Relaxed structures: BN

In BN, one N atom in 24 (site 1 of 2) was replaced by C, O or Si. All runs used one cell of 48 atoms, in which the atoms and the lattice relaxed.

C substituting for N (site 1 of 2) in BN (P-6m2), 1 in 24, spin-polarized, relaxed in r2SCAN+rVV10:
{"group": "R32", "cell": {"a": 8.69, "c": 19.496}, "sites": [["B", "3a", 0, 0, 0], ["B", "6c", 0, 0, 0.3335], ["B", "9d", 0, 0.5, 0], ["B", "9e", 0, 0.3327, 0.5], ["B", "9e", 0, 0.8264, 0.5], ["B", "18f", 0, 0.5, 0.6667], ["B", "18f", 0.0019, 0.8356, 0.8333], ["C", "3b", 0, 0, 0.5], ["N", "6c", 0, 0, 0.1667], ["N", "9d", 0, 0.1667, 0], ["N", "9d", 0, "2/3", 0], ["N", "9e", 0, 0.4987, 0.5], ["N", "18f", 0, 0.1667, 0.6666], ["N", "18f", 0.0037, 0.5028, 0.8333]]}

C substituting for N (site 1 of 2) in BN (P-6m2), 1 in 24, spin-polarized, relaxed in rVV10:
{"group": "R32", "cell": {"a": 8.745, "c": 19.852}, "sites": [["B", "3a", 0, 0, 0], ["B", "6c", 0, 0, 0.3336], ["B", "9d", 0, 0.5, 0], ["B", "9e", 0, 0.3328, 0.5], ["B", "9e", 0, 0.827, 0.5], ["B", "18f", 0, 0.5, 0.3333], ["B", "18f", 0.0017, 0.8355, 0.8333], ["C", "3b", 0, 0, 0.5], ["N", "6c", 0, 0, 0.1667], ["N", "9d", 0, 0.1667, 0], ["N", "9d", 0, 0.6667, 0], ["N", "9e", 0, 0.4988, 0.5], ["N", "18f", 0, 0.1667, 0.6666], ["N", "18f", 0.0036, 0.5028, 0.8333]]}

O substituting for N (site 1 of 2) in BN (P-6m2), 1 in 24, spin-polarized, relaxed in r2SCAN+rVV10:
{"group": "R32", "cell": {"a": 8.662, "c": 19.371}, "sites": [["B", "3a", 0, 0, 0], ["B", "6c", 0, 0, 0.3336], ["B", "9d", 0, 0.5, 0], ["B", "9e", 0, 0.3345, 0.5], ["B", "9e", 0, 0.8287, 0.5], ["B", "18f", 0.0001, 0.5001, 0.6668], ["B", "18f", 0.0002, 0.8334, 0.1667], ["N", "6c", 0, 0, 0.1668], ["N", "9d", 0, 0.1667, 0], ["N", "9d", 0, 0.6666, 0], ["N", "9e", 0, 0.5004, 0.5], ["N", "18f", 0, 0.1667, 0.6661], ["N", "18f", 0.0011, 0.5002, 0.1666], ["O", "3b", 0, 0, 0.5]]}

O substituting for N (site 1 of 2) in BN (P-6m2), 1 in 24, spin-polarized, relaxed in rVV10:
{"group": "R32", "cell": {"a": 8.718, "c": 19.747}, "sites": [["B", "3a", 0, 0, 0], ["B", "6c", 0, 0, 0.3336], ["B", "9d", 0, 0.5, 0], ["B", "9e", 0, 0.3344, 0.5], ["B", "9e", 0, 0.8285, 0.5], ["B", "18f", 0.0001, 0.5001, 0.6668], ["B", "18f", 0.0002, 0.8334, 0.1667], ["N", "6c", 0, 0, 0.1668], ["N", "9d", 0, 0.1667, 0], ["N", "9d", 0, 0.6666, 0], ["N", "9e", 0, 0.5002, 0.5], ["N", "18f", 0, 0.1667, 0.6662], ["N", "18f", 0.0011, 0.5003, 0.1666], ["O", "3b", 0, 0, 0.5]]}

Si substituting for N (site 1 of 2) in BN (P-6m2), 1 in 24, spin-polarized, relaxed in r2SCAN+rVV10:
{"group": "R3", "cell": {"a": 8.699, "c": 21.644}, "sites": [["B", "3a", 0, 0, 0.0048], ["B", "3a", 0, 0, 0.3422], ["B", "3a", 0, 0, 0.6704], ["B", "9b", 0, 0.3326, 0.1592], ["B", "9b", 0.0007, 0.5004, 0.6735], ["B", "9b", 0.0026, 0.8364, 0.4865], ["B", "9b", 0.1432, 0.6668, 0.8453], ["B", "9b", 0.1661, 0.1636, 0.8194], ["B", "9b", 0.1666, 0.8332, 0.6713], ["B", "9b", 0.1669, 0.3339, 0.3397], ["N", "3a", 0, 0, 0.4832], ["N", "3a", 0, 0, 0.8156], ["N", "9b", 0.0001, 0.6668, 0.3387], ["N", "9b", 0.0002, 0.1667, 0.6706], ["N", "9b", 0.0058, 0.5044, 0.4936], ["N", "9b", 0.1645, 0.3334, 0.487], ["N", "9b", 0.1659, 0.4991, 0.0094], ["N", "9b", 0.1666, 0.0001, 0.0049], ["N", "9b", 0.168, 0.8289, 0.1605], ["Si", "3a", 0, 0, 0.2238]]}

Si substituting for N (site 1 of 2) in BN (P-6m2), 1 in 24, spin-polarized, relaxed in rVV10:
{"group": "R3", "cell": {"a": 8.758, "c": 21.759}, "sites": [["B", "3a", 0, 0, 0.163], ["B", "3a", 0, 0, 0.4981], ["B", "3a", 0, 0, 0.8256], ["B", "9b", 0.0001, 0.5001, 0.83], ["B", "9b", 0.0006, 0.5002, 0.1617], ["B", "9b", 0.0007, 0.334, 0.6737], ["B", "9b", 0.0027, 0.8366, 0.3464], ["B", "9b", 0.143, 0.6667, 0.6547], ["B", "9b", 0.1661, 0.1634, 0.68], ["B", "9b", 0.1669, 0.8329, 0.8277], ["N", "3a", 0, 0, 0.3499], ["N", "3a", 0, 0, 0.6835], ["N", "9b", 0, 0.4977, 0.0125], ["N", "9b", 0.0001, 0.1675, 0.8253], ["N", "9b", 0.0001, 0.1666, 0.1629], ["N", "9b", 0.0002, 0.6667, 0.4958], ["N", "9b", 0.0062, 0.5048, 0.3391], ["N", "9b", 0.1667, 0.0002, 0.4977], ["N", "9b", 0.1681, 0.8286, 0.0057], ["Si", "3a", 0, 0, 0.9442]]}
